Relaxed structures: TaRh

Films of TaRh with (001) faces were cut to different thicknesses. Each has the bulk's composition, and bare surfaces. The in-plane lattice was held at the bulk's, and all atoms relaxed.

TaRh (P4/nmm), relaxed in r2SCAN-L (VASP):
{"group": "P4/nmm", "origin": 2, "cell": {"a": 3.276, "c": 6.059}, "sites": [["Rh", "2c", 0.25, 0.25, 0.3577], ["Ta", "2c", 0.25, 0.25, 0.8496]]}

The (001) surface of TaRh (P4/nmm), 6.0 Å film, relaxed in r2SCAN (our DFT code):
4
Lattice="3.26 0 0 0 3.26 0 0 0 17.1473" pbc="T T F"
Ta 1.63 0 6.622
Rh 0 1.63 7.712
Rh 1.63 0 9.435
Ta 0 1.63 10.526

The (001) surface of TaRh (P4/nmm), 6.0 Å film, relaxed in PBEsol (our DFT code):
4
Lattice="3.2532 0 0 0 3.2532 0 0 0 17.1473" pbc="T T F"
Ta 1.627 0 6.624
Rh 0 1.627 7.719
Rh 1.627 0 9.428
Ta 0 1.627 10.523

The (001) surface of TaRh (P4/nmm), 6.0 Å film, relaxed in r2SCAN-L (VASP):
4
Lattice="3.2756 0 0 0 3.2756 0 0 0 17.1473" pbc="T T F"
Ta 1.638 0 6.597
Rh 0 1.638 7.698
Rh 1.638 0 9.449
Ta 0 1.638 10.551

The (001) surface of TaRh (P4/nmm), 11.9 Å film, relaxed in r2SCAN (our DFT code):
8
Lattice="3.26 0 0 0 3.26 0 0 0 23.1002" pbc="T T F"
Ta 1.63 0 6.612
Rh 0 1.63 7.61
Rh 1.63 0 9.293
Ta 0 1.63 10.649
Ta 1.63 0 12.451
Rh 0 1.63 13.808
Rh 1.63 0 15.49
Ta 0 1.63 16.488

The (001) surface of TaRh (P4/nmm), 11.9 Å film, relaxed in PBEsol (our DFT code):
8
Lattice="3.2532 0 0 0 3.2532 0 0 0 23.1002" pbc="T T F"
Ta 1.627 0 6.649
Rh 0 1.627 7.667
Rh 1.627 0 9.323
Ta 0 1.627 10.66
Ta 1.627 0 12.44
Rh 0 1.627 13.777
Rh 1.627 0 15.433
Ta 0 1.627 16.451

The (001) surface of TaRh (P4/nmm), 17.9 Å film, relaxed in r2SCAN (our DFT code):
12
Lattice="3.26 0 0 0 3.26 0 0 0 29.0531" pbc="T T F"
Ta 1.63 0 6.566
Rh 0 1.63 7.563
Rh 1.63 0 9.236
Ta 0 1.63 10.601
Ta 1.63 0 12.417
Rh 0 1.63 13.658
Rh 1.63 0 15.395
Ta 0 1.63 16.636
Ta 1.63 0 18.452
Rh 0 1.63 19.817
Rh 1.63 0 21.49
Ta 0 1.63 22.488

The (001) surface of TaRh (P4/nmm), 17.9 Å film, relaxed in PBEsol (our DFT code):
12
Lattice="3.2532 0 0 0 3.2532 0 0 0 29.0531" pbc="T T F"
Ta 1.627 0 6.643
Rh 0 1.627 7.664
Rh 1.627 0 9.315
Ta 0 1.627 10.657
Ta 1.627 0 12.447
Rh 0 1.627 13.682
Rh 1.627 0 15.371
Ta 0 1.627 16.606
Ta 1.627 0 18.396
Rh 0 1.627 19.738
Rh 1.627 0 21.389
Ta 0 1.627 22.41
